Relaxed structures: IrPdGeSi

In IrPdGeSi, every Pd atom was replaced by Co or Pt. Each began in the structure of IrPdGeSi, and the atoms and the lattice relaxed within its symmetry.

IrPdGeSi (Pmn21), relaxed in r2SCAN (our DFT code):
{"group": "Pmn2_1", "cell": {"a": 3.56, "b": 5.538, "c": 6.135}, "sites": [["Ge", "2a", 0, 0.9399, 0.4212], ["Ir", "2a", 0, 0.7395, 0.7995], ["Pd", "2a", 0, 0.2554, 0.696], ["Si", "2a", 0, 0.4319, 0.0834]]}

IrPdGeSi (Pmn21), relaxed in PBEsol (our DFT code):
{"group": "Pmn2_1", "cell": {"a": 3.546, "b": 5.517, "c": 6.098}, "sites": [["Ge", "2a", 0, 0.9384, 0.42], ["Ir", "2a", 0, 0.7419, 0.8017], ["Pd", "2a", 0, 0.2579, 0.6941], ["Si", "2a", 0, 0.4315, 0.0842]]}

IrPdGeSi (Pmn21), relaxed in BEEF-vdW (VASP):
{"group": "Pmn2_1", "cell": {"a": 3.563, "b": 5.644, "c": 6.213}, "sites": [["Ge", "2a", 0, 0.9394, 0.4225], ["Ir", "2a", 0, 0.7377, 0.8007], ["Pd", "2a", 0, 0.2571, 0.6941], ["Si", "2a", 0, 0.4317, 0.0827]]}

IrPdGeSi (Pmn21), relaxed in optB86b-vdW (VASP):
{"group": "Pmn2_1", "cell": {"a": 3.577, "b": 5.579, "c": 6.148}, "sites": [["Ge", "2a", 0, 0.9399, 0.4194], ["Ir", "2a", 0, 0.7395, 0.8013], ["Pd", "2a", 0, 0.2573, 0.6944], ["Si", "2a", 0, 0.4329, 0.0849]]}

IrPdGeSi (Pmn21), relaxed in r2SCAN+rVV10 (our DFT code):
{"group": "Pmn2_1", "cell": {"a": 3.547, "b": 5.525, "c": 6.116}, "sites": [["Ge", "2a", 0, 0.9392, 0.4211], ["Ir", "2a", 0, 0.7406, 0.8002], ["Pd", "2a", 0, 0.2561, 0.6955], ["Si", "2a", 0, 0.4313, 0.0832]]}

IrPdGeSi (Pmn21), relaxed in HSE06 (our DFT code):
{"group": "Pmn2_1", "cell": {"a": 3.543, "b": 5.52, "c": 6.115}, "sites": [["Ge", "2a", 0, 0.9386, 0.4214], ["Ir", "2a", 0, 0.7405, 0.7998], ["Pd", "2a", 0, 0.2557, 0.6949], ["Si", "2a", 0, 0.4318, 0.0838]]}

IrPdGeSi (Pmn21), relaxed in HISS+SOC (our DFT code):
{"group": "Pmn2_1", "cell": {"a": 3.527, "b": 5.503, "c": 6.088}, "sites": [["Ge", "2a", 0, 0.9373, 0.4225], ["Ir", "2a", 0, 0.7411, 0.7996], ["Pd", "2a", 0, 0.2553, 0.6946], ["Si", "2a", 0, 0.4313, 0.0832]]}

IrCoGeSi (Pmn21), relaxed in r2SCAN (our DFT code):
{"group": "Pmn2_1", "cell": {"a": 3.166, "b": 5.48, "c": 6.245}, "sites": [["Co", "2a", 0, 0.2551, 0.7025], ["Ge", "2a", 0, 0.9272, 0.4319], ["Ir", "2a", 0, 0.7429, 0.8002], ["Si", "2a", 0, 0.4443, 0.0655]]}

IrCoGeSi (Pmn21), relaxed in BEEF-vdW (VASP):
{"group": "Pmn2_1", "cell": {"a": 3.182, "b": 5.548, "c": 6.319}, "sites": [["Co", "2a", 0, 0.256, 0.7009], ["Ge", "2a", 0, 0.9272, 0.4329], ["Ir", "2a", 0, 0.7424, 0.8003], ["Si", "2a", 0, 0.4462, 0.0659]]}

IrCoGeSi (Pmn21), relaxed in optB86b-vdW (VASP):
{"group": "Pmn2_1", "cell": {"a": 3.318, "b": 5.448, "c": 6.161}, "sites": [["Co", "2a", 0, 0.2569, 0.7012], ["Ge", "2a", 0, 0.9295, 0.4244], ["Ir", "2a", 0, 0.7435, 0.7999], ["Si", "2a", 0, 0.4457, 0.0745]]}

IrCoGeSi (Pmn21), relaxed in r2SCAN+rVV10 (our DFT code):
{"group": "Pmn2_1", "cell": {"a": 3.14, "b": 5.478, "c": 6.242}, "sites": [["Co", "2a", 0, 0.2554, 0.702], ["Ge", "2a", 0, 0.9265, 0.4324], ["Ir", "2a", 0, 0.7436, 0.8006], ["Si", "2a", 0, 0.445, 0.0649]]}

IrCoGeSi (Pmn21), relaxed in HSE06 (our DFT code):
{"group": "Pmn2_1", "cell": {"a": 3.05, "b": 5.518, "c": 6.313}, "sites": [["Co", "2a", 0, 0.2515, 0.7037], ["Ge", "2a", 0, 0.9257, 0.4355], ["Ir", "2a", 0, 0.7397, 0.8004], ["Si", "2a", 0, 0.445, 0.0604]]}

IrCoGeSi (Pmn21), relaxed in HISS+SOC (our DFT code):
{"group": "Pmn2_1", "cell": {"a": 3.024, "b": 5.507, "c": 6.275}, "sites": [["Co", "2a", 0, 0.2509, 0.7045], ["Ge", "2a", 0, 0.9248, 0.4357], ["Ir", "2a", 0, 0.7396, 0.8014], ["Si", "2a", 0, 0.4419, 0.0584]]}

IrPtGeSi (Pmn21), relaxed in r2SCAN (our DFT code):
{"group": "Pmn2_1", "cell": {"a": 3.603, "b": 5.522, "c": 6.128}, "sites": [["Ge", "2a", 0, 0.9361, 0.4201], ["Ir", "2a", 0, 0.7393, 0.7978], ["Pt", "2a", 0, 0.2545, 0.6986], ["Si", "2a", 0, 0.4313, 0.0835]]}

IrPtGeSi (Pmn21), relaxed in BEEF-vdW (VASP):
{"group": "Pmn2_1", "cell": {"a": 3.629, "b": 5.593, "c": 6.196}, "sites": [["Ge", "2a", 0, 0.9362, 0.4204], ["Ir", "2a", 0, 0.7388, 0.7983], ["Pt", "2a", 0, 0.2561, 0.6978], ["Si", "2a", 0, 0.4311, 0.0836]]}

IrPtGeSi (Pmn21), relaxed in optB86b-vdW (VASP):
{"group": "Pmn2_1", "cell": {"a": 3.628, "b": 5.557, "c": 6.146}, "sites": [["Ge", "2a", 0, 0.9369, 0.4183], ["Ir", "2a", 0, 0.7401, 0.7993], ["Pt", "2a", 0, 0.2571, 0.6973], ["Si", "2a", 0, 0.4319, 0.0852]]}

IrPtGeSi (Pmn21), relaxed in r2SCAN+rVV10 (our DFT code):
{"group": "Pmn2_1", "cell": {"a": 3.591, "b": 5.51, "c": 6.108}, "sites": [["Ge", "2a", 0, 0.9356, 0.42], ["Ir", "2a", 0, 0.7407, 0.7986], ["Pt", "2a", 0, 0.2555, 0.6979], ["Si", "2a", 0, 0.4307, 0.0834]]}

IrPtGeSi (Pmn21), relaxed in HSE06 (our DFT code):
{"group": "Pmn2_1", "cell": {"a": 3.582, "b": 5.509, "c": 6.108}, "sites": [["Ge", "2a", 0, 0.9341, 0.4206], ["Ir", "2a", 0, 0.7399, 0.7988], ["Pt", "2a", 0, 0.2547, 0.6971], ["Si", "2a", 0, 0.4299, 0.0835]]}

IrPtGeSi (Pmn21), relaxed in HISS+SOC (our DFT code):
{"group": "Pmn2_1", "cell": {"a": 3.569, "b": 5.486, "c": 6.07}, "sites": [["Ge", "2a", 0, 0.9318, 0.4211], ["Ir", "2a", 0, 0.7397, 0.7992], ["Pt", "2a", 0, 0.2538, 0.6966], ["Si", "2a", 0, 0.4288, 0.0831]]}

IrCoGeSi (Pmn21), held on the lattice of IrPdGeSi, relaxed in r2SCAN (our DFT code):
{"group": "Pmn2_1", "cell": {"a": 3.559, "b": 5.538, "c": 6.136}, "sites": [["Co", "2a", 0, 0.2447, 0.7125], ["Ge", "2a", 0, 0.9422, 0.4156], ["Ir", "2a", 0, 0.7306, 0.7906], ["Si", "2a", 0, 0.4449, 0.0813]]}

IrCoGeSi (Pmn21), held on the lattice of IrPdGeSi, relaxed in PBEsol (our DFT code):
{"group": "Pmn2_1", "cell": {"a": 3.546, "b": 5.517, "c": 6.098}, "sites": [["Co", "2a", 0, 0.2513, 0.708], ["Ge", "2a", 0, 0.9396, 0.4147], ["Ir", "2a", 0, 0.7369, 0.7935], ["Si", "2a", 0, 0.4476, 0.0837]]}

IrCoGeSi (Pmn21), held on the lattice of IrPdGeSi, relaxed in BEEF-vdW (VASP):
{"group": "Pmn2_1", "cell": {"a": 3.563, "b": 5.643, "c": 6.213}, "sites": [["Co", "2a", 0, 0.2491, 0.7091], ["Ge", "2a", 0, 0.9408, 0.417], ["Ir", "2a", 0, 0.7309, 0.7917], ["Si", "2a", 0, 0.4482, 0.0822]]}

IrCoGeSi (Pmn21), held on the lattice of IrPdGeSi, relaxed in optB86b-vdW (VASP):
{"group": "Pmn2_1", "cell": {"a": 3.577, "b": 5.58, "c": 6.148}, "sites": [["Co", "2a", 0, 0.2494, 0.7096], ["Ge", "2a", 0, 0.9429, 0.4135], ["Ir", "2a", 0, 0.7328, 0.791], ["Si", "2a", 0, 0.4523, 0.0859]]}

IrCoGeSi (Pmn21), held on the lattice of IrPdGeSi, relaxed in r2SCAN+rVV10 (our DFT code):
{"group": "Pmn2_1", "cell": {"a": 3.548, "b": 5.525, "c": 6.115}, "sites": [["Co", "2a", 0, 0.2464, 0.7113], ["Ge", "2a", 0, 0.941, 0.4157], ["Ir", "2a", 0, 0.7328, 0.7919], ["Si", "2a", 0, 0.4442, 0.0811]]}

IrCoGeSi (Pmn21), held on the lattice of IrPdGeSi, relaxed in HSE06 (our DFT code):
{"group": "Pmn2_1", "cell": {"a": 3.543, "b": 5.521, "c": 6.115}, "sites": [["Co", "2a", 0, 0.2421, 0.7137], ["Ge", "2a", 0, 0.9397, 0.4158], ["Ir", "2a", 0, 0.7296, 0.7921], ["Si", "2a", 0, 0.4387, 0.0784]]}

IrCoGeSi (Pmn21), held on the lattice of IrPdGeSi, relaxed in HISS+SOC (our DFT code):
{"group": "Pmn2_1", "cell": {"a": 3.526, "b": 5.504, "c": 6.089}, "sites": [["Co", "2a", 0, 0.2422, 0.7104], ["Ge", "2a", 0, 0.9367, 0.4186], ["Ir", "2a", 0, 0.7307, 0.7945], ["Si", "2a", 0, 0.4343, 0.0765]]}
